Relaxed structures: BaCdPt2In

In BaCdPt2In, every In atom was replaced by Al or Ga. Each began in the structure of BaCdPt2In, and the atoms and the lattice relaxed within its symmetry.

BaCdPt2In (started in F222), relaxed in AM05 (VASP):
{"group": "I-4m2", "cell": {"a": 4.429, "c": 11.912}, "sites": [["Ba", "2a", 0, 0, 0], ["Cd", "2d", 0, 0.5, 0.75], ["In", "2c", 0, 0.5, 0.25], ["Pt", "4e", 0, 0, 0.3898]]}

BaCdPt2In (started in F222), relaxed in r2SCAN+D3(BJ)-ATM (our DFT code):
{"group": "I-4m2", "cell": {"a": 4.459, "c": 11.927}, "sites": [["Ba", "2a", 0, 0, 0], ["Cd", "2d", 0, 0.5, 0.75], ["In", "2c", 0, 0.5, 0.25], ["Pt", "4e", 0, 0, 0.3885]]}

BaCdPt2In (started in F222), relaxed in OFR2 (VASP):
{"group": "I-4m2", "cell": {"a": 4.439, "c": 11.909}, "sites": [["Ba", "2a", 0, 0, 0], ["Cd", "2d", 0, 0.5, 0.75], ["In", "2c", 0, 0.5, 0.25], ["Pt", "4e", 0, 0, 0.3891]]}

BaCdPt2In (started in F222), relaxed in HSE06 (our DFT code):
{"group": "I-4m2", "cell": {"a": 4.488, "c": 11.983}, "sites": [["Ba", "2a", 0, 0, 0], ["Cd", "2d", 0, 0.5, 0.75], ["In", "2c", 0, 0.5, 0.25], ["Pt", "4e", 0, 0, 0.3886]]}

BaCdPt2In (started in F222), relaxed in HSEsol (our DFT code):
{"group": "I-4m2", "cell": {"a": 4.424, "c": 11.886}, "sites": [["Ba", "2a", 0, 0, 0], ["Cd", "2d", 0, 0.5, 0.75], ["In", "2c", 0, 0.5, 0.25], ["Pt", "4e", 0, 0, 0.3887]]}

BaCdPt2Al (I-4m2), relaxed in PBEsol (our DFT code) (doubtful: it relaxed to a cell whose proportions differ from the given one's by over 8%):
{"group": "I-4m2", "cell": {"a": 4.349, "c": 11.555}, "sites": [["Al", "2c", 0, 0.5, 0.25], ["Ba", "2a", 0, 0, 0], ["Cd", "2d", 0, 0.5, 0.75], ["Pt", "4e", 0, 0, 0.3831]]}

BaCdPt2Al (I-4m2), relaxed in AM05 (VASP):
{"group": "I-4m2", "cell": {"a": 4.351, "c": 11.577}, "sites": [["Al", "2c", 0, 0.5, 0.25], ["Ba", "2a", 0, 0, 0], ["Cd", "2d", 0, 0.5, 0.75], ["Pt", "4e", 0, 0, 0.3837]]}

BaCdPt2Al (I-4m2), relaxed in r2SCAN+D3(BJ)-ATM (our DFT code):
{"group": "I-4m2", "cell": {"a": 4.381, "c": 11.586}, "sites": [["Al", "2c", 0, 0.5, 0.25], ["Ba", "2a", 0, 0, 0], ["Cd", "2d", 0, 0.5, 0.75], ["Pt", "4e", 0, 0, 0.3817]]}

BaCdPt2Al (I-4m2), relaxed in OFR2 (VASP):
{"group": "I-4m2", "cell": {"a": 4.369, "c": 11.554}, "sites": [["Al", "2c", 0, 0.5, 0.25], ["Ba", "2a", 0, 0, 0], ["Cd", "2d", 0, 0.5, 0.75], ["Pt", "4e", 0, 0, 0.3827]]}

BaCdPt2Al (I-4m2), relaxed in HSE06 (our DFT code):
{"group": "I-4m2", "cell": {"a": 4.398, "c": 11.659}, "sites": [["Al", "2c", 0, 0.5, 0.25], ["Ba", "2a", 0, 0, 0], ["Cd", "2d", 0, 0.5, 0.75], ["Pt", "4e", 0, 0, 0.3814]]}

BaCdPt2Al (I-4m2), relaxed in HSEsol (our DFT code):
{"group": "I-4m2", "cell": {"a": 4.34, "c": 11.586}, "sites": [["Al", "2c", 0, 0.5, 0.25], ["Ba", "2a", 0, 0, 0], ["Cd", "2d", 0, 0.5, 0.75], ["Pt", "4e", 0, 0, 0.3822]]}

BaCdPt2Ga (I-4m2), relaxed in PBEsol (our DFT code) (doubtful: it relaxed to a cell whose proportions differ from the given one's by over 8%):
{"group": "I-4m2", "cell": {"a": 4.377, "c": 11.457}, "sites": [["Ba", "2a", 0, 0, 0], ["Cd", "2d", 0, 0.5, 0.75], ["Ga", "2c", 0, 0.5, 0.25], ["Pt", "4e", 0, 0, 0.3836]]}

BaCdPt2Ga (I-4m2), relaxed in AM05 (VASP):
{"group": "I-4m2", "cell": {"a": 4.381, "c": 11.476}, "sites": [["Ba", "2a", 0, 0, 0], ["Cd", "2d", 0, 0.5, 0.75], ["Ga", "2c", 0, 0.5, 0.25], ["Pt", "4e", 0, 0, 0.384]]}

BaCdPt2Ga (I-4m2), relaxed in r2SCAN+D3(BJ)-ATM (our DFT code):
{"group": "I-4m2", "cell": {"a": 4.414, "c": 11.466}, "sites": [["Ba", "2a", 0, 0, 0], ["Cd", "2d", 0, 0.5, 0.75], ["Ga", "2c", 0, 0.5, 0.25], ["Pt", "4e", 0, 0, 0.3823]]}

BaCdPt2Ga (I-4m2), relaxed in OFR2 (VASP):
{"group": "I-4m2", "cell": {"a": 4.393, "c": 11.454}, "sites": [["Ba", "2a", 0, 0, 0], ["Cd", "2d", 0, 0.5, 0.75], ["Ga", "2c", 0, 0.5, 0.25], ["Pt", "4e", 0, 0, 0.3832]]}

BaCdPt2Ga (I-4m2), relaxed in HSE06 (our DFT code):
{"group": "I-4m2", "cell": {"a": 4.453, "c": 11.479}, "sites": [["Ba", "2a", 0, 0, 0], ["Cd", "2d", 0, 0.5, 0.75], ["Ga", "2c", 0, 0.5, 0.25], ["Pt", "4e", 0, 0, 0.382]]}

BaCdPt2Ga (I-4m2), relaxed in HSEsol (our DFT code):
{"group": "I-4m2", "cell": {"a": 4.388, "c": 11.401}, "sites": [["Ba", "2a", 0, 0, 0], ["Cd", "2d", 0, 0.5, 0.75], ["Ga", "2c", 0, 0.5, 0.25], ["Pt", "4e", 0, 0, 0.3824]]}

BaCdPt2Al (I-4m2), held on the lattice of BaCdPt2In, relaxed in r2SCAN (our DFT code):
{"group": "I-4m2", "cell": {"a": 4.484, "c": 11.936}, "sites": [["Al", "2c", 0, 0.5, 0.25], ["Ba", "2a", 0, 0, 0], ["Cd", "2d", 0, 0.5, 0.75], ["Pt", "4e", 0, 0, 0.3791]]}

BaCdPt2Al (started in I-4m2), held on the lattice of BaCdPt2In, relaxed in PBEsol (our DFT code) (doubtful: it relaxed to a cell whose proportions differ from the given one's by over 8%):
{"group": "F222", "cell": {"a": 6.254, "b": 6.258, "c": 11.896}, "sites": [["Al", "4d", 0.25, 0.25, 0.75], ["Ba", "4a", 0, 0, 0], ["Cd", "4c", 0.25, 0.25, 0.25], ["Pt", "8g", 0, 0, 0.382]]}

BaCdPt2Al (I-4m2), held on the lattice of BaCdPt2In, relaxed in AM05 (VASP):
{"group": "I-4m2", "cell": {"a": 4.429, "c": 11.912}, "sites": [["Al", "2c", 0, 0.5, 0.25], ["Ba", "2a", 0, 0, 0], ["Cd", "2d", 0, 0.5, 0.75], ["Pt", "4e", 0, 0, 0.3824]]}

BaCdPt2Al (I-4m2), held on the lattice of BaCdPt2In, relaxed in r2SCAN+D3(BJ)-ATM (our DFT code):
{"group": "I-4m2", "cell": {"a": 4.46, "c": 11.922}, "sites": [["Al", "2c", 0, 0.5, 0.25], ["Ba", "2a", 0, 0, 0], ["Cd", "2d", 0, 0.5, 0.75], ["Pt", "4e", 0, 0, 0.3798]]}

BaCdPt2Al (I-4m2), held on the lattice of BaCdPt2In, relaxed in OFR2 (VASP):
{"group": "I-4m2", "cell": {"a": 4.439, "c": 11.909}, "sites": [["Al", "2c", 0, 0.5, 0.25], ["Ba", "2a", 0, 0, 0], ["Cd", "2d", 0, 0.5, 0.75], ["Pt", "4e", 0, 0, 0.3813]]}

BaCdPt2Al (I-4m2), held on the lattice of BaCdPt2In, relaxed in HSE06 (our DFT code):
{"group": "I-4m2", "cell": {"a": 4.49, "c": 11.976}, "sites": [["Al", "2c", 0, 0.5, 0.25], ["Ba", "2a", 0, 0, 0], ["Cd", "2d", 0, 0.5, 0.75], ["Pt", "4e", 0, 0, 0.3787]]}

BaCdPt2Al (I-4m2), held on the lattice of BaCdPt2In, relaxed in HSEsol (our DFT code):
{"group": "I-4m2", "cell": {"a": 4.428, "c": 11.873}, "sites": [["Al", "2c", 0, 0.5, 0.25], ["Ba", "2a", 0, 0, 0], ["Cd", "2d", 0, 0.5, 0.75], ["Pt", "4e", 0, 0, 0.3803]]}
